Be3ZnCd2Se3Te3 (P31m)

This crystal was modelled from MgCdSeTe (P3m1; itself made from CdSe by substitution) by replacing Mg by Be, then replacing 33.3% of the Cd by Zn in an ordered pattern.

How was it computed?
Structure relaxed by PBEsol in the program Quantum ESPRESSO. Also run on that structure: G0W0@r2SCAN (VASP). Relaxed separately: the machine-learned potential MACE-MPA-0.

Computing times, on virtual CPUs of a shared AMD EPYC server
Method | k-points | One run
PBEsol (Quantum ESPRESSO) | 4×4×4 | 2.9 min on 4 CPUs
TASK (GPAW) | 4×4×4 | not given
HSE06 (VASP) | 2×2×2 | not given
TPSSh (VASP) | 2×2×2 | not given
G0W0@r2SCAN (VASP) | 2×2×2 | not given
MACE-MPA-0 | n/a | under 1 s on 1 CPU
One run is the wall time to compute the 12-atom cell from scratch, at fixed geometry with those k-points, plus any analysis of its bands, orbitals and charges, which differs between methods.

The G0W0@r2SCAN gap is rough, as its basis and k-mesh aren't fully converged. Spin-orbit coupling is left out of the properties listed below, though the crystal holds Te.

Where are the atoms?
The crystal is trigonal (P31m). Its primitive cell in POSCAR format:
Be3ZnCd2Se3Te3
1.0
0 0 6.7234
0 7.0356 0
-6.093 3.5178 0
Be Se Zn Cd Te
3 3 1 2 3
Direct
0.0157 0.3276 0.6724
0.0157 0.6724 0
0.0157 0 0.3276
0.3449 0.3158 0.6842
0.3449 0.6842 0
0.3449 0 0.3158
0.4878 0 0
0.4955 0.3333 0.3333
0.4955 0.6667 0.6667
0.8805 0 0
0.9071 0.3333 0.3333
0.9071 0.6667 0.6667

What does the calculation predict?
Band gap (eV): PBEsol gives 1.27, G0W0@r2SCAN gives 2.61
Formation energy (eV/atom): PBEsol gives −0.478, MACE-MPA-0 gives −0.532
Volume per atom (Å³): PBEsol gives 24.02, MACE-MPA-0 gives 25.22
Bulk modulus (GPa): MACE-MPA-0 gives 55

In PBEsol the gap is direct in this ordered cell; the valence edge is mainly Te p and Se p; the conduction edge is mainly Cd s and Se s. MS1 in the program VASP has no result, as its relaxation didn't settle in 14 steps.

What is known of its stability?
At 0 K, PBEsol finds no imaginary vibration at the zone centre.